Crystal record: V2Mo4TlO17 (P-3m1)

The starting structure is that of Mo6TlO17 (P-3m1), with the Mo on one of its sites replaced by V.

VASP relaxed the atoms and the lattice in PBE+U, with PBE PAW potentials (O, V_pv, Mo_pv, Tl_d), a 520 eV cutoff, Gaussian smearing of 0.05 eV, U = 3.25 eV on V d, U = 4.38 eV on Mo d and 5×5×2 k-points along the computed cell's own vectors. r2SCAN was run once at that geometry, with no U, from the same starting spins. The spins are collinear and spin–orbit coupling is left out, so no moment has an orbital part. An atom's moment is the part within a sphere round it, so the atoms' moments needn't add up to the cell's. In a test, a search of spin orders like the one below ended with antiparallel spins for three in four known antiferromagnets, and with parallel ones for seven in eight ferromagnets.

Computing times, on virtual CPUs of a shared server
Method | k-points | Work | Runs | Total CPU time
PBE+U (VASP) | 5×5×2 | 1 cell of 24 atoms, relaxed | 5 | 3.5 h
r2SCAN (VASP) | 5×5×2 | 1 cell of 24 atoms, fixed geometry | 1 | 82 min
A total includes any relaxation, mostly from another method's geometry, and further runs for band edges, spin states, other properties or references, whose cells and meshes can differ.

A machine-learned potential finds that the relaxed structure, once disturbed, distorts and gains about 32 meV per atom or more. In a metal, r2SCAN tends to overstate moments. The PBE+U formation energy is against the pure elements, each relaxed by the same method but with no U on V or Mo. It includes the fitted corrections of Wang et al. (2021) that the Materials Project uses: −0.687 eV for each O, −1.700 eV for each V and −3.202 eV for each Mo. In a test on known compounds, such values lay typically 0.05 eV per atom from measured enthalpies, and over 0.18 in one case of ten. It doesn't show whether the crystal is stable against other compounds.

The crystal is trigonal, P-3m1 (No. 164), with a = 5.489 Å, c = 14.372 Å. These and the sites are of the conventional cell, and the computed one has 24 atoms.

Element | Site | Position | Spin moment in PBE+U (μB) | Spin moment in r2SCAN (μB)
O | 3f | 0, 1/2, 1/2 | −0.08 | −0.01
O | 2d | 2/3, 1/3, 0.0329 | 0.00 | 0.00
O | 6i | 0.1646, 0.3292, 0.3489 | −0.07 | −0.01
O | 6i | 0.3126, 0.1563, 0.1929 | 0.00 | 0.00
V | 2c | 0, 0, 0.2893 | 0.33 | 0.05
Mo | 2d | 1/3, 2/3, 0.4261 | 0.53 | 0.08
Mo | 2d | 2/3, 1/3, 0.1534 | 0.01 | 0.00
Tl | 1a | 0, 0, 0 | 0.00 | 0.00

Property | Method and value
Net spin moment of the 24-atom cell | PBE+U gives 1.00 μB, r2SCAN gives 0.18 μB
Formation energy | PBE+U gives −2.035 eV/atom
Volume | PBE+U gives 15.62 Å³ per atom

In PBE+U the state given has parallel spins, and no gap or one of under 0.1 eV. Its spins started with sizes of 3 μB on V and 1 μB on Mo. The crystal was first relaxed from a start with parallel spins, and one other pattern of signs was then tried at that geometry. The first state is the one given. The other had no atom with a moment of 0.1 μB or more, with a net moment of 0.00 μB for this cell, and lay 8 meV per atom of Mo above it. So small a difference leaves the true order open. The relaxation kept the symmetry of the atoms and their starting spins. Any distortions of under 0.02 Å were then averaged out. r2SCAN reached another spin state than PBE+U did.